Crystal record: Au5CuSn2 (Pmm2)

Au5CuSn2 was modelled from Ag5CuSn2 (Pmm2; itself made from Ag3Sn by substitution) by replacing Ag by Au.

Method
The DFT code relaxed the cell in PBEsol, with the DFT code's soft PAW datasets, plane waves to 420 eV, Gaussian smearing of 0.1 eV. A copy was also relaxed with the machine-learned potential PET-OMat-S.

Computing times, on virtual CPUs of a shared Intel Xeon (Granite Rapids) server
Method | k-points | One run
PBEsol | 8×7×8 | 3.8 min on 2 CPUs
r2SCAN | 8×7×8 | 3.8 min on 1 CPU
PET-OMat-S | n/a | 1 s on 1 CPU
One run is the wall time to compute the 8-atom cell from scratch, at fixed geometry with those k-points, plus any analysis of its bands, orbitals and charges, which differs between methods.

The density of states is a broadened average over interpolated bands, and can be 20% or more from the value at the Fermi level itself.

Properties
Property | PBEsol | PET-OMat-S
Formation energy (eV/atom) | −0.062 | −0.063
Volume per atom (Å³) | 18.05 | 19.53
Density of states at E_F (states/eV per atom) | 0.30 | n/a

It has no band gap in PBEsol.

Stability
At 0 K, PET-OMat-S finds a vibration that is very soft or unstable.

Structure
{"space_group": "Pmm2 (No. 25)", "abc_angstrom": [4.521, 5.916, 5.399], "angles": [90, 90, 90], "sites": [["Cu", "1b", 0, 0.5, 0.7283], ["Au", "1c", 0.5, 0, 0.2927], ["Au", "2g", 0, 0.2595, 0.1613], ["Au", "2h", 0.5, 0.2564, 0.8218], ["Sn", "1a", 0, 0, 0.6501], ["Sn", "1d", 0.5, 0.5, 0.3627]]}